Relaxed structures: W2MoS6

In W2MoS6, every S atom was replaced by O or Te. Each began in the structure of W2MoS6, and the atoms and the lattice relaxed within its symmetry.

W2MoS6 (P3m1), relaxed in r2SCAN+rVV10:
{"group": "P3m1", "cell": {"a": 3.173, "c": 18.684}, "sites": [["Mo", "1a", 0, 0, 0.3328], ["S", "1a", 0, 0, 0.0832], ["S", "1a", 0, 0, 0.916], ["S", "1b", "1/3", "2/3", 0.582], ["S", "1b", "1/3", "2/3", 0.7492], ["S", "1c", "2/3", "1/3", 0.2495], ["S", "1c", "2/3", "1/3", 0.416], ["W", "1b", "1/3", "2/3", 0.9996], ["W", "1c", "2/3", "1/3", 0.6656]]}

W2MoO6 (P3m1), relaxed in rVV10:
{"group": "P3m1", "cell": {"a": 2.856, "c": 14.839}, "sites": [["Mo", "1a", 0, 0, 0.3327], ["O", "1a", 0, 0, 0.0836], ["O", "1a", 0, 0, 0.9159], ["O", "1b", "1/3", "2/3", 0.5817], ["O", "1b", "1/3", "2/3", 0.7494], ["O", "1c", "2/3", "1/3", 0.2498], ["O", "1c", "2/3", "1/3", 0.4156], ["W", "1b", "1/3", "2/3", 0.9997], ["W", "1c", "2/3", "1/3", 0.6655]]}

W2MoTe6 (P3m1), relaxed in r2SCAN+rVV10:
{"group": "P3m1", "cell": {"a": 3.544, "c": 21.428}, "sites": [["Mo", "1a", 0, 0, 0.3329], ["Te", "1a", 0, 0, 0.0833], ["Te", "1a", 0, 0, 0.9156], ["Te", "1b", "1/3", "2/3", 0.5818], ["Te", "1b", "1/3", "2/3", 0.7495], ["Te", "1c", "2/3", "1/3", 0.2492], ["Te", "1c", "2/3", "1/3", 0.4165], ["W", "1b", "1/3", "2/3", 0.9995], ["W", "1c", "2/3", "1/3", 0.6657]]}

W2MoTe6 (P3m1), relaxed in rVV10:
{"group": "P3m1", "cell": {"a": 3.603, "c": 21.408}, "sites": [["Mo", "1a", 0, 0, 0.3329], ["Te", "1a", 0, 0, 0.0849], ["Te", "1a", 0, 0, 0.9141], ["Te", "1b", "1/3", "2/3", 0.5802], ["Te", "1b", "1/3", "2/3", 0.751], ["Te", "1c", "2/3", "1/3", 0.2477], ["Te", "1c", "2/3", "1/3", 0.4179], ["W", "1b", "1/3", "2/3", 0.9996], ["W", "1c", "2/3", "1/3", 0.6657]]}
